Relaxed structures: SnSi3Ge4

Hydrostatic pressure was applied to SnSi3Ge4. The atoms and the lattice relaxed at each pressure.

SnSi3Ge4 (Amm2), at 1 GPa, relaxed in PBE (GPAW):
{"group": "Amm2", "cell": {"a": 4.045, "b": 8.114, "c": 11.466}, "sites": [["Ge", "2a", 0, 0, 0.3617], ["Ge", "2a", 0, 0, 0.8758], ["Ge", "4e", 0.5, 0.238, 0.1307], ["Si", "2b", 0.5, 0, 0.0011], ["Si", "4d", 0, 0.2497, 0.2499], ["Sn", "2b", 0.5, 0, 0.5004]]}

SnSi3Ge4 (Amm2), at 2 GPa, relaxed in PBE (GPAW):
{"group": "Amm2", "cell": {"a": 4.027, "b": 8.076, "c": 11.41}, "sites": [["Ge", "2a", 0, 0, 0.3615], ["Ge", "2a", 0, 0, 0.8759], ["Ge", "4e", 0.5, 0.2381, 0.1308], ["Si", "2b", 0.5, 0, 0.0011], ["Si", "4d", 0, 0.25, 0.2498], ["Sn", "2b", 0.5, 0, 0.5003]]}

SnSi3Ge4 (Amm2), at 3 GPa, relaxed in PBE (GPAW):
{"group": "Amm2", "cell": {"a": 4.009, "b": 8.041, "c": 11.36}, "sites": [["Ge", "2a", 0, 0, 0.3614], ["Ge", "2a", 0, 0, 0.8759], ["Ge", "4e", 0.5, 0.238, 0.1308], ["Si", "2b", 0.5, 0, 0.001], ["Si", "4d", 0, 0.2498, 0.7498], ["Sn", "2b", 0.5, 0, 0.5003]]}

SnSi3Ge4 (Amm2), at 4 GPa, relaxed in PBE (GPAW):
{"group": "Amm2", "cell": {"a": 3.993, "b": 8.008, "c": 11.314}, "sites": [["Ge", "2a", 0, 0, 0.3612], ["Ge", "2a", 0, 0, 0.876], ["Ge", "4e", 0.5, 0.2379, 0.1309], ["Si", "2b", 0.5, 0, 0.001], ["Si", "4d", 0, 0.2495, 0.7498], ["Sn", "2b", 0.5, 0, 0.5004]]}
